Relaxed structures: MgPtPdAg

One point defect at a time was put into MgPtPdAg: Mg vacancy; Pt vacancy; Ag-on-Pt antisite. The perfect cell has 32 atoms. Its lattice was held, and the atoms relaxed.

MgPtPdAg (Pmmm), relaxed in r2SCAN+SOC:
{"group": "Pmmm", "cell": {"a": 3.859, "b": 4.01, "c": 4.069}, "sites": [["Ag", "1g", 0, 0.5, 0.5], ["Mg", "1a", 0, 0, 0], ["Pd", "1d", 0.5, 0, 0.5], ["Pt", "1f", 0.5, 0.5, 0]]}

A neutral Mg vacancy in MgPtPdAg (Pmmm), 32-atom cell, relaxed in r2SCAN:
{"group": "Fmmm", "cell": {"a": 8.167, "b": 15.4, "c": 16.049}, "sites": [["Ag", "16j", 0.25, 0.25, 0.1258], ["Ag", "16n", 0.2406, 0, 0.1211], ["Mg", "4b", 0, 0, 0.5], ["Mg", "8c", 0, 0.25, 0.25], ["Mg", "8h", 0, 0.2464, 0.5], ["Mg", "8i", 0, 0, 0.2513], ["Pd", "16k", 0.25, 0.1229, 0.25], ["Pd", "16o", 0.2447, 0.1264, 0], ["Pt", "16m", 0, 0.1227, 0.3755], ["Pt", "16m", 0, 0.1275, 0.1257]]}

A neutral Mg vacancy in MgPtPdAg (Pmmm), 32-atom cell, relaxed in PBEsol:
{"group": "Fmmm", "cell": {"a": 8.038, "b": 15.457, "c": 15.928}, "sites": [["Ag", "16j", 0.25, 0.25, 0.1255], ["Ag", "16n", 0.241, 0, 0.1213], ["Mg", "4b", 0, 0, 0.5], ["Mg", "8c", 0, 0.25, 0.25], ["Mg", "8h", 0, 0.2467, 0.5], ["Mg", "8i", 0, 0, 0.2514], ["Pd", "16k", 0.25, 0.1233, 0.25], ["Pd", "16o", 0.2443, 0.1258, 0], ["Pt", "16m", 0, 0.1229, 0.3756], ["Pt", "16m", 0, 0.1268, 0.1252]]}

A neutral Pt vacancy in MgPtPdAg (Pmmm), 32-atom cell, relaxed in r2SCAN:
{"group": "Fmmm", "cell": {"a": 8.167, "b": 15.4, "c": 16.049}, "sites": [["Ag", "16k", 0.25, 0.1256, 0.25], ["Ag", "16o", 0.2474, 0.1218, 0], ["Mg", "16m", 0, 0.1243, 0.1254], ["Mg", "16m", 0, 0.1256, 0.3749], ["Pd", "16j", 0.25, 0.25, 0.1236], ["Pd", "16n", 0.2456, 0, 0.3742], ["Pt", "4b", 0, 0, 0.5], ["Pt", "8c", 0, 0.25, 0.25], ["Pt", "8h", 0, 0.2465, 0], ["Pt", "8i", 0, 0, 0.2456]]}

A neutral Pt vacancy in MgPtPdAg (Pmmm), 32-atom cell, relaxed in PBEsol:
{"group": "Fmmm", "cell": {"a": 8.038, "b": 15.457, "c": 15.928}, "sites": [["Ag", "16k", 0.25, 0.1255, 0.25], ["Ag", "16o", 0.248, 0.1223, 0.5], ["Mg", "16m", 0, 0.1236, 0.3752], ["Mg", "16m", 0, 0.1258, 0.125], ["Pd", "16j", 0.25, 0.25, 0.1238], ["Pd", "16n", 0.2462, 0, 0.1256], ["Pt", "4a", 0, 0, 0], ["Pt", "8c", 0, 0.25, 0.25], ["Pt", "8h", 0, 0.2469, 0.5], ["Pt", "8i", 0, 0, 0.2532]]}

A neutral Ag-on-Pt antisite in MgPtPdAg (Pmmm), 32-atom cell, relaxed in r2SCAN:
{"group": "Fmmm", "cell": {"a": 8.167, "b": 15.4, "c": 16.049}, "sites": [["Ag", "4a", 0, 0, 0], ["Ag", "16k", 0.25, 0.1248, 0.25], ["Ag", "16o", 0.2489, 0.1252, 0.5], ["Mg", "16m", 0, 0.1247, 0.3747], ["Mg", "16m", 0, 0.1279, 0.1282], ["Pd", "16j", 0.25, 0.25, 0.125], ["Pd", "16n", 0.2494, 0, 0.125], ["Pt", "4b", 0, 0, 0.5], ["Pt", "8c", 0, 0.25, 0.25], ["Pt", "8h", 0, 0.2479, 0], ["Pt", "8i", 0, 0, 0.2485]]}

A neutral Ag-on-Pt antisite in MgPtPdAg (Pmmm), 32-atom cell, relaxed in PBEsol:
{"group": "Fmmm", "cell": {"a": 8.038, "b": 15.457, "c": 15.928}, "sites": [["Ag", "4b", 0, 0, 0.5], ["Ag", "16k", 0.25, 0.125, 0.25], ["Ag", "16o", 0.249, 0.1252, 0], ["Mg", "16m", 0, 0.125, 0.1252], ["Mg", "16m", 0, 0.1274, 0.3724], ["Pd", "16j", 0.25, 0.25, 0.125], ["Pd", "16n", 0.2499, 0, 0.3749], ["Pt", "4a", 0, 0, 0], ["Pt", "8c", 0, 0.25, 0.25], ["Pt", "8h", 0, 0.2482, 0.5], ["Pt", "8i", 0, 0, 0.2512]]}

A neutral Ag-on-Pt antisite in MgPtPdAg (Pmmm), 32-atom cell, relaxed in r2SCAN+SOC:
{"group": "Fmmm", "cell": {"a": 8.137, "b": 15.436, "c": 16.039}, "sites": [["Ag", "4b", 0, 0, 0.5], ["Ag", "16k", 0.25, 0.1249, 0.25], ["Ag", "16o", 0.2488, 0.1252, 0], ["Mg", "16m", 0, 0.1248, 0.1253], ["Mg", "16m", 0, 0.1278, 0.3719], ["Pd", "16j", 0.25, 0.25, 0.1249], ["Pd", "16n", 0.2499, 0, 0.3749], ["Pt", "4a", 0, 0, 0], ["Pt", "8c", 0, 0.25, 0.25], ["Pt", "8h", 0, 0.2479, 0.5], ["Pt", "8i", 0, 0, 0.2516]]}
